Relaxed structures: HgS

The crystal structure of HgS was changed from P3221 to NiAs type, zinc blende, wurtzite or rocksalt. The composition was held, and the atoms and the lattice relaxed within each structure's symmetry.

HgS (P3221), relaxed in LDA (Quantum ESPRESSO):
{"group": "P3_221", "cell": {"a": 4.048, "c": 9.292}, "sites": [["Hg", "3a", 0, 0.3065, "1/3"], ["S", "3b", 0, 0.4847, "5/6"]]}

HgS (P3221), relaxed in vdW-DF3-opt1 (Quantum ESPRESSO):
{"group": "P3_221", "cell": {"a": 4.157, "c": 9.48}, "sites": [["Hg", "3a", 0, 0.2863, "1/3"], ["S", "3b", 0, 0.4988, "5/6"]]}

HgS (P3221), relaxed in HSE06+D3(BJ) (VASP):
{"group": "P3_221", "cell": {"a": 4.112, "c": 9.424}, "sites": [["Hg", "3a", 0, 0.2938, "1/3"], ["S", "3b", 0, 0.4982, "5/6"]]}

HgS (P3221), relaxed in vdW-DF-cx (SIESTA):
{"group": "P3_221", "cell": {"a": 4.017, "c": 9.47}, "sites": [["Hg", "3a", 0, 0.3354, "1/3"], ["S", "3b", 0, 0.4517, "5/6"]]}

HgS (P63/mmc), unstable to distortion according to a learned potential, relaxed in r2SCAN+D3(BJ) (VASP):
{"group": "P6_3/mmc", "cell": {"a": 3.857, "c": 6.615}, "sites": [["Hg", "2a", 0, 0, 0], ["S", "2c", "1/3", "2/3", 0.25]]}

HgS (P63/mmc), unstable to distortion according to a learned potential, relaxed in rev-vdW-DF2 (VASP):
{"group": "P6_3/mmc", "cell": {"a": 3.869, "c": 6.699}, "sites": [["Hg", "2a", 0, 0, 0], ["S", "2c", "1/3", "2/3", 0.25]]}

HgS (P63/mmc), unstable to distortion according to a learned potential, relaxed in vdW-DF3-opt1 (Quantum ESPRESSO):
{"group": "P6_3/mmc", "cell": {"a": 3.84, "c": 6.671}, "sites": [["Hg", "2a", 0, 0, 0], ["S", "2c", "1/3", "2/3", 0.25]]}

HgS (P63/mmc), unstable to distortion according to a learned potential, relaxed in HSE06+D3(BJ) (VASP):
{"group": "P6_3/mmc", "cell": {"a": 3.826, "c": 6.497}, "sites": [["Hg", "2a", 0, 0, 0], ["S", "2c", "1/3", "2/3", 0.25]]}

HgS (P63/mmc), unstable to distortion according to a learned potential, relaxed in vdW-DF-cx (SIESTA):
{"group": "P6_3/mmc", "cell": {"a": 3.843, "c": 6.632}, "sites": [["Hg", "2a", 0, 0, 0], ["S", "2c", "1/3", "2/3", 0.25]]}

HgS (F-43m), relaxed in r2SCAN+D3(BJ) (VASP):
{"group": "F-43m", "cell": {"a": 5.908}, "sites": [["Hg", "4a", 0, 0, 0], ["S", "4d", 0.25, 0.25, 0.75]]}

HgS (F-43m), relaxed in rev-vdW-DF2 (VASP):
{"group": "F-43m", "cell": {"a": 5.956}, "sites": [["Hg", "4a", 0, 0, 0], ["S", "4d", 0.25, 0.25, 0.75]]}

HgS (F-43m), relaxed in vdW-DF3-opt1 (Quantum ESPRESSO):
{"group": "F-43m", "cell": {"a": 5.917}, "sites": [["Hg", "4a", 0, 0, 0], ["S", "4d", 0.25, 0.25, 0.75]]}

HgS (F-43m), relaxed in HSE06+D3(BJ) (VASP):
{"group": "F-43m", "cell": {"a": 5.852}, "sites": [["Hg", "4a", 0, 0, 0], ["S", "4d", 0.25, 0.25, 0.75]]}

HgS (F-43m), relaxed in vdW-DF-cx (SIESTA):
{"group": "F-43m", "cell": {"a": 5.93}, "sites": [["Hg", "4a", 0, 0, 0], ["S", "4d", 0.25, 0.25, 0.75]]}

HgS (P63mc), relaxed in r2SCAN+D3(BJ) (VASP):
{"group": "P6_3mc", "cell": {"a": 4.178, "c": 6.822}, "sites": [["Hg", "2b", "1/3", "2/3", 0], ["S", "2b", "1/3", "2/3", 0.376]]}

HgS (P63mc), relaxed in vdW-DF3-opt1 (Quantum ESPRESSO):
{"group": "P6_3mc", "cell": {"a": 4.184, "c": 6.835}, "sites": [["Hg", "2b", "1/3", "2/3", 0], ["S", "2b", "1/3", "2/3", 0.376]]}

HgS (P63mc), relaxed in HSE06+D3(BJ) (VASP):
{"group": "P6_3mc", "cell": {"a": 4.137, "c": 6.765}, "sites": [["Hg", "2b", "1/3", "2/3", 0.0004], ["S", "2b", "1/3", "2/3", 0.3756]]}

HgS (P63mc), relaxed in vdW-DF-cx (SIESTA):
{"group": "P6_3mc", "cell": {"a": 4.208, "c": 6.813}, "sites": [["Hg", "2b", "1/3", "2/3", 0.9985], ["S", "2b", "1/3", "2/3", 0.3775]]}

HgS (Fm-3m), unstable to distortion according to a learned potential, relaxed in r2SCAN+D3(BJ) (VASP):
{"group": "Fm-3m", "cell": {"a": 5.496}, "sites": [["Hg", "4a", 0, 0, 0], ["S", "4b", 0, 0, 0.5]]}

HgS (Fm-3m), unstable to distortion according to a learned potential, relaxed in vdW-DF3-opt1 (Quantum ESPRESSO):
{"group": "Fm-3m", "cell": {"a": 5.497}, "sites": [["Hg", "4a", 0, 0, 0], ["S", "4b", 0, 0, 0.5]]}

HgS (Fm-3m), unstable to distortion according to a learned potential, relaxed in HSE06+D3(BJ) (VASP):
{"group": "Fm-3m", "cell": {"a": 5.436}, "sites": [["Hg", "4a", 0, 0, 0], ["S", "4b", 0, 0, 0.5]]}

HgS (Fm-3m), unstable to distortion according to a learned potential, relaxed in vdW-DF-cx (SIESTA):
{"group": "Fm-3m", "cell": {"a": 5.489}, "sites": [["Hg", "4a", 0, 0, 0], ["S", "4b", 0, 0, 0.5]]}
